Computed properties of CoRh2Pt (I-4m2)

This crystal was derived from RuRh2Pt (I-4m2) by replacing Ru by Co.

Method
We optimised the atoms and lattice with plane-wave r2SCAN in our DFT code, keeping the symmetry. For comparison we relaxed it with the hybrid HSE06 (our DFT code) and PBEsol (our DFT code).

Computing times, on virtual CPUs of a shared AMD EPYC server
Method | k-points | One run
r2SCAN (our DFT code) | 13×13×13 | 2 min on 2 CPUs
PBEsol (our DFT code) | 13×13×13 | 1.9 min on 1 CPU
TPSS (VASP) | 13×13×13 | not given
MS0 (VASP) | 13×13×13 | not given
HSE06 (our DFT code) | 11×11×11 | 92 s on 16 CPUs
HSEsol (our DFT code) | 11×11×11 | 1.7 min on 16 CPUs
RPA@PBEsol (VASP) | n/a | not given
PBEsol+DMFT (w2dynamics) | 16×16×16 | not given
One run is the wall time to compute the 4-atom cell from scratch, at fixed geometry with those k-points, plus any analysis of its bands, orbitals and charges, which differs between methods. The RPA's time for a cell covers about twenty starts of its program, on the primitive cell and several k-meshes, which count as one run. DMFT's k-points and times are for primitive cells, which can have fewer atoms, and one run covers its bands and all the iterations of its loop.

r2SCAN tends to overstate a metal's moments. HSE06 tends to make a metal's bands too wide and its moments too large, so a GGA is often nearer to measurement. The density of states is a broadened average over interpolated bands, and can be 20% or more from the value at the Fermi level itself. Bulk CoRh2Pt was computed with parallel spins. At its relaxed geometry under PBEsol, the lower of two antiparallel starts ends about 65 meV per magnetic atom higher, and no other order was tried. That test may not hold for r2SCAN, which finds much larger moments.

Properties
Formation energy (eV/atom): r2SCAN gives −0.048, PBEsol gives −0.002
Spin moment per atom (μB): r2SCAN gives 0.74, HSE06 gives 0.96, PBEsol gives 0.56
Volume per atom (Å³): r2SCAN gives 13.64, PBEsol gives 13.24
Bulk modulus (GPa): PBEsol gives 268
Density of states at E_F (states/eV per atom): r2SCAN gives 1.04, HSE06 gives 0.60, PBEsol gives 1.38
Shear modulus (GPa): PBEsol gives 138

It has no band gap in r2SCAN, and the states at the Fermi level are mainly Rh d and Co d. It has none in HSE06 or HSEsol either. The machine-learned potential SevenNet-0 disagrees on the shear modulus, giving 70 GPa. Dynamical mean-field theory (PBEsol+DMFT in w2dynamics; U = 7.3 eV and J = 0.88 eV on Co d; U = 4.5 eV and J = 0.67 eV on Rh d) describes the paramagnet at 600 K. Such results depend on U and J. The paramagnet is a metal whose quasiparticles are damped, so its mass enhancement is rough. It has a mass enhancement of 2.3 and unscreened d moments of up to 1.3 μB.

Stability
At 0 K, r2SCAN finds no imaginary vibration at the zone centre, though HSE06 finds it unstable, with imaginary vibration at the zone centre (down to 282i cm⁻¹). The RPA's numerical error is about 5 meV per atom in a crystal with a clear gap and 15 in one without (40 in a magnetic metal), or at times three times that, so it doesn't resolve smaller differences. Its formation energies count from magnetic elements whose own energies can be 0.1 to 0.2 eV per atom off. In RPA@PBEsol (VASP), at the r2SCAN geometry and so with some strain energy, this crystal's formation energy from the elements is −0.040 eV/atom.

Structure
The crystal is tetragonal (I-4m2). Its primitive cell in POSCAR format:
CoRh2Pt
1.0
3.7394 0 2.7006
3.7394 0 -2.7006
-3.7394 2.7006 0
Co Rh Pt
1 2 1
Direct
0 0 0
0.5 0.5 0
0.25 0.75 0.5
0.75 0.25 0.5